Crystal record: CoNi2Cu3Zn3Al3 (Cmm2)

This crystal was built from NiCuZnAl (P4mm) by replacing 33.3% of the Ni by Co in an ordered pattern.

How was it computed?
The DFT code relaxed the cell in r2SCAN, with the DFT code's soft PAW datasets, plane waves to 500 eV, Gaussian smearing of 0.1 eV. A copy was also relaxed with the hybrid HSE06 and PBEsol.

Computing times, on virtual CPUs of a shared AMD EPYC server
Method | k-points | One run
r2SCAN | 8×6×8 | 2.7 min on 1 CPU
PBEsol | 8×6×8 | 2 min on 1 CPU
r2SCAN+rVV10 | 8×6×8 | 96 s on 1 CPU
HSE06 | 8×6×8 | 93 s on 12 CPUs
PBEsol+DMFT (w2dynamics) | 10×6×10 | not given
One run is the wall time to compute the 12-atom cell from scratch, at fixed geometry with those k-points, plus any analysis of its bands, orbitals and charges, which differs between methods. DMFT's k-points and times are for primitive cells, which can have fewer atoms, and one run covers its bands and all the iterations of its loop.

The properties listed below are for a state with no moment on Co or Ni. HSE06 tends to make a metal's bands too wide and its moments too large, so a GGA is often nearer to measurement. The density of states is a broadened average over interpolated bands, and can be 20% or more from the value at the Fermi level itself.

What does the calculation predict?
Method | Formation energy (eV/atom) | Volume per atom (Å³) | Bulk modulus (GPa) | Density of states within 0.4 eV of E_F (states/eV per atom)
r2SCAN | −0.281 | 12.11 | n/a | 0.42
HSE06 | −0.262 | 12.39 | n/a | 0.33
PBEsol | −0.299 | 12.03 | 152 | 0.44

It has no band gap in r2SCAN. It has none in HSE06 either. Dynamical mean-field theory (PBEsol+DMFT in w2dynamics; U = 7.3 eV and J = 0.88 eV on Co d; U = 8.5 eV and J = 0.93 eV on Ni d) describes the paramagnet at 600 K. Such results depend on U and J. The paramagnet is a Fermi liquid. It has a mass enhancement of 1.3 and no large unscreened d moment.

What is known of its stability?
At 0 K, r2SCAN finds no imaginary vibration at the zone centre. Its r2SCAN energy of mixing from NiCuZnAl and CoCuZnAl in the P4mm structure is +15 meV/atom.

Where are the atoms?
data_CoNi2Cu3Zn3Al3
_symmetry_space_group_name_H-M 'Cmm2'
_symmetry_Int_Tables_number 35
_cell_length_a 4.031
_cell_length_b 12.088
_cell_length_c 5.962
_cell_angle_alpha 90
_cell_angle_beta 90
_cell_angle_gamma 90
loop_
_atom_site_label
_atom_site_fract_x
_atom_site_fract_y
_atom_site_fract_z
Al1 0 0.5 0.2252
Al2 0 0.1659 0.2263
Co1 0 0 0.0017
Ni1 0 0.3328 0.9966
Cu1 0 0 0.4872
Cu2 0 0.3315 0.4903
Zn1 0 0.5 0.7476
Zn2 0 0.1647 0.7482